Relaxed structures: GeSc2Se2Te2

In GeSc2Se2Te2, one Ge atom in 5 was replaced by Li, In or Bi. All runs used one cell of 35 atoms, in which the atoms and the lattice relaxed.

Li substituting for Ge in GeSc2Se2Te2 (Imm2), 1 in 5, relaxed in PBEsol:
35
Lattice="-2.8267 -8.3725 -5.5983 2.8267 8.3725 -5.5983 8.4936 -2.7953 5.5983" pbc="T T T"
Li 0 0 -10.956
Sc 0 -2.734 -8.498
Se 0 0 -8.332
Sc -0.018 -5.588 -5.75
Sc 0 0 -5.734
Sc 5.673 -0.016 -5.734
Se 2.833 -5.584 -5.553
Te 0.021 -2.797 -5.576
Te 5.716 -2.796 -5.582
Te 5.66 2.789 -5.577
Se 2.83 5.528 -5.554
Ge 2.892 -2.774 -5.458
Se 2.847 -0.026 -5.549
Ge 2.816 2.86 -5.442
Sc 2.833 -5.584 -2.902
Sc 8.493 -0.061 -2.9
Sc 2.814 -0.003 -2.895
Se 2.841 -8.373 -2.755
Te 0.002 -5.598 -2.84
Te 5.665 -5.569 -2.84
Se 2.826 -2.795 -2.755
Te 0 0 -2.842
Te 5.658 -0.002 -2.832
Se 2.829 2.792 -2.761
Se 8.491 2.785 -2.761
Te 5.662 5.579 -2.832
Sc 8.512 2.792 -0.152
Sc 2.821 -2.779 -0.135
Se 5.663 -8.323 0.044
Se 5.646 -2.77 0.05
Te 2.777 0.001 0.017
Te 8.473 0.002 0.022
Ge 5.601 -0.022 0.141
Ge 5.678 -5.655 0.156
Sc 5.68 -2.792 2.703

In substituting for Ge in GeSc2Se2Te2 (Imm2), 1 in 5, relaxed in PBEsol:
35
Lattice="-2.8485 -8.44 -5.6022 2.8485 8.44 -5.6022 8.5446 -2.813 5.6022" pbc="T T T"
In 0 0 -11.066
Sc -0.007 -2.848 -8.489
Se 0 0 -8.283
Sc 0.016 -5.621 -5.731
Sc 0 0 -5.735
Sc 5.686 0.006 -5.734
Se 2.848 -5.627 -5.56
Te -0.018 -2.821 -5.573
Te 5.642 -2.81 -5.604
Se 2.86 -0.032 -5.568
Te 5.697 2.813 -5.589
Se 2.844 5.533 -5.55
Ge 2.812 -2.8 -5.42
Ge 2.855 2.812 -5.426
Sc 2.848 -5.627 -2.906
Te 0 0 -2.888
Sc 2.868 -0.012 -2.92
Sc 8.551 0.035 -2.887
Se 2.871 -8.439 -2.758
Te 0.003 -5.671 -2.844
Te 5.693 -5.582 -2.844
Se 2.825 -2.814 -2.758
Te 5.708 -0.014 -2.85
Se 2.839 2.801 -2.753
Se 8.554 2.826 -2.753
Te 5.685 5.641 -2.85
Sc 2.858 -2.819 -0.132
Sc 8.528 2.808 -0.129
Se 5.684 -2.781 0.034
Te 2.903 -0.003 -0.002
Te 8.563 0.008 0.03
Se 5.701 -8.346 0.052
Ge 5.689 -5.625 0.176
Ge 5.733 -0.013 0.182
Sc 5.676 -2.801 2.682
